Crystal record: MgHfZnGa (Pmmm)

This crystal was derived from MgTiZnGa (Pmmm) by replacing Ti by Hf.

Method
We optimised the atoms and lattice with plane-wave r2SCAN in our DFT code, keeping the symmetry. We then ran RPA@r2SCAN (VASP) on the result. For comparison we relaxed it with the hybrid HSE06 (our DFT code) and PBEsol (our DFT code).

Computing times, on virtual CPUs of a shared Intel Xeon server
Method | k-points | One run
r2SCAN (our DFT code) | 9×9×8 | 91 s on 1 CPU
PBEsol (our DFT code) | 9×9×8 | 53 s on 1 CPU
SCAN+rVV10 (VASP) | 9×9×8 | not given
r2SCAN+SOC (our DFT code) | 9×9×8 | 2.8 min on 1 CPU
HSE06 (our DFT code) | 7×7×7 | 81 s on 2 CPUs
HISS (our DFT code) | 7×7×7 | 78 s on 2 CPUs
RPA@r2SCAN (VASP) | n/a | not given
One run is the wall time to compute the 4-atom cell from scratch, at fixed geometry with those k-points, plus any analysis of its bands, orbitals and charges, which differs between methods. The RPA's time for a cell covers about twenty starts of its program, on the primitive cell and several k-meshes, which count as one run.

The RPA's numerical error is about 5 meV per atom in a crystal with a clear gap and 15 in one without, or at times three times that, so it doesn't resolve smaller differences. HSE06 tends to make a metal's bands too wide and its moments too large, so a GGA is often nearer to measurement. The density of states is a broadened average over interpolated bands, and can be 20% or more from the value at the Fermi level itself.

Structure
{"space_group": "Pmmm (No. 47)", "abc_angstrom": [3.881, 4.152, 4.302], "angles": [90, 90, 90], "sites": [["Mg", "1a", 0, 0, 0], ["Hf", "1g", 0, 0.5, 0.5], ["Zn", "1f", 0.5, 0.5, 0], ["Ga", "1d", 0.5, 0, 0.5]]}

Stability
At 0 K, r2SCAN finds no imaginary vibration at the zone centre, though the machine-learned potential PET-OMat-S finds a vibration that is very soft or unstable.

Properties
Formation energy (eV/atom): r2SCAN gives −0.304, HSE06 gives −0.291, PBEsol gives −0.294, RPA@r2SCAN gives −0.268
Volume per atom (Å³): r2SCAN gives 17.33, HSE06 gives 17.63, PBEsol gives 17.06
Bulk modulus (GPa): HSE06 gives 92, PBEsol gives 96
Density of states at E_F (states/eV per atom): r2SCAN gives 0.31, HSE06 gives 0.26, PBEsol gives 0.34
Shear modulus (GPa): HSE06 gives 63, PBEsol gives 61
Debye temperature from elasticity (K): HSE06 gives 357, PBEsol gives 350

It has no band gap in r2SCAN, and the states at the Fermi level are mainly Hf d. It has none in HSE06 or HISS either.